Relaxed structures: SrLa2Bi9

In SrLa2Bi9, one Bi atom in 18 (site 2 of 4) was replaced by Mg or Ge. All runs used one cell of 24 atoms, in which the atoms and the lattice relaxed.

SrLa2Bi9 (P4/mmm), relaxed in r2SCAN:
{"group": "P4/mmm", "cell": {"a": 4.992, "c": 15.247}, "sites": [["Bi", "1c", 0.5, 0.5, 0], ["Bi", "2e", 0, 0.5, 0.5], ["Bi", "2h", 0.5, 0.5, 0.3319], ["Bi", "4i", 0, 0.5, 0.1688], ["La", "2g", 0, 0, 0.3349], ["Sr", "1a", 0, 0, 0]]}

SrLa2Bi9 (P4/mmm), relaxed in PBEsol:
{"group": "P4/mmm", "cell": {"a": 4.929, "c": 14.997}, "sites": [["Bi", "1c", 0.5, 0.5, 0], ["Bi", "2e", 0, 0.5, 0.5], ["Bi", "2h", 0.5, 0.5, 0.3324], ["Bi", "4i", 0, 0.5, 0.1687], ["La", "2g", 0, 0, 0.3352], ["Sr", "1a", 0, 0, 0]]}

SrLa2Bi9 (P4/mmm), relaxed in HSE06:
{"group": "P4/mmm", "cell": {"a": 4.972, "c": 15.173}, "sites": [["Bi", "1c", 0.5, 0.5, 0], ["Bi", "2e", 0, 0.5, 0.5], ["Bi", "2h", 0.5, 0.5, 0.3318], ["Bi", "4i", 0, 0.5, 0.169], ["La", "2g", 0, 0, 0.3347], ["Sr", "1a", 0, 0, 0]]}

Mg substituting for Bi (site 2 of 4) in SrLa2Bi9 (P4/mmm), 1 in 18, relaxed in r2SCAN:
{"group": "Fmmm", "cell": {"a": 9.631, "b": 10.137, "c": 30.876}, "sites": [["Bi", "4a", 0, 0, 0], ["Bi", "8d", 0.25, 0, 0.25], ["Bi", "8e", 0.25, 0.25, 0], ["Bi", "8i", 0, 0, 0.1683], ["Bi", "8i", 0, 0, 0.3349], ["Bi", "16j", 0.25, 0.25, 0.1655], ["Bi", "16n", 0.2258, 0, 0.4208], ["La", "16m", 0, 0.226, 0.0848], ["Mg", "4b", 0, 0, 0.5], ["Sr", "8c", 0, 0.25, 0.25]]}

Mg substituting for Bi (site 2 of 4) in SrLa2Bi9 (P4/mmm), 1 in 18, relaxed in PBEsol:
{"group": "Fmmm", "cell": {"a": 9.579, "b": 9.955, "c": 30.301}, "sites": [["Bi", "4a", 0, 0, 0], ["Bi", "8d", 0.25, 0, 0.25], ["Bi", "8e", 0.25, 0.25, 0], ["Bi", "8i", 0, 0, 0.1673], ["Bi", "8i", 0, 0, 0.3346], ["Bi", "16j", 0.25, 0.25, 0.1654], ["Bi", "16n", 0.2319, 0, 0.4198], ["La", "16m", 0, 0.2318, 0.0844], ["Mg", "4b", 0, 0, 0.5], ["Sr", "8c", 0, 0.25, 0.25]]}

Mg substituting for Bi (site 2 of 4) in SrLa2Bi9 (P4/mmm), 1 in 18, relaxed in HSE06:
{"group": "Fmmm", "cell": {"a": 9.634, "b": 10.072, "c": 30.675}, "sites": [["Bi", "4a", 0, 0, 0], ["Bi", "8d", 0.25, 0, 0.25], ["Bi", "8e", 0.25, 0.25, 0], ["Bi", "8i", 0, 0, 0.1682], ["Bi", "8i", 0, 0, 0.335], ["Bi", "16j", 0.25, 0.25, 0.1654], ["Bi", "16n", 0.2274, 0, 0.4202], ["La", "16m", 0, 0.2268, 0.0849], ["Mg", "4b", 0, 0, 0.5], ["Sr", "8c", 0, 0.25, 0.25]]}

Ge substituting for Bi (site 2 of 4) in SrLa2Bi9 (P4/mmm), 1 in 18, relaxed in r2SCAN:
{"group": "Fmmm", "cell": {"a": 9.928, "b": 10.041, "c": 30.016}, "sites": [["Bi", "4a", 0, 0, 0], ["Bi", "8c", 0, 0.25, 0.25], ["Bi", "8e", 0.25, 0.25, 0], ["Bi", "8i", 0, 0, 0.1646], ["Bi", "8i", 0, 0, 0.3346], ["Bi", "16j", 0.25, 0.25, 0.1644], ["Bi", "16m", 0, 0.2479, 0.0803], ["Ge", "4b", 0, 0, 0.5], ["La", "16n", 0.2388, 0, 0.4212], ["Sr", "8d", 0.25, 0, 0.25]]}

Ge substituting for Bi (site 2 of 4) in SrLa2Bi9 (P4/mmm), 1 in 18, relaxed in PBEsol:
{"group": "Fmmm", "cell": {"a": 9.8, "b": 9.906, "c": 29.567}, "sites": [["Bi", "4a", 0, 0, 0], ["Bi", "8c", 0, 0.25, 0.25], ["Bi", "8e", 0.25, 0.25, 0], ["Bi", "8i", 0, 0, 0.1644], ["Bi", "8i", 0, 0, 0.3347], ["Bi", "16j", 0.25, 0.25, 0.1644], ["Bi", "16m", 0, 0.2499, 0.0805], ["Ge", "4b", 0, 0, 0.5], ["La", "16n", 0.2416, 0, 0.421], ["Sr", "8d", 0.25, 0, 0.25]]}

Ge substituting for Bi (site 2 of 4) in SrLa2Bi9 (P4/mmm), 1 in 18, relaxed in HSE06:
{"group": "Fmmm", "cell": {"a": 9.89, "b": 10.019, "c": 29.828}, "sites": [["Bi", "4a", 0, 0, 0], ["Bi", "8c", 0, 0.25, 0.25], ["Bi", "8e", 0.25, 0.25, 0], ["Bi", "8i", 0, 0, 0.1646], ["Bi", "8i", 0, 0, 0.3346], ["Bi", "16j", 0.25, 0.25, 0.1643], ["Bi", "16m", 0, 0.2473, 0.0804], ["Ge", "4b", 0, 0, 0.5], ["La", "16n", 0.2385, 0, 0.421], ["Sr", "8d", 0.25, 0, 0.25]]}
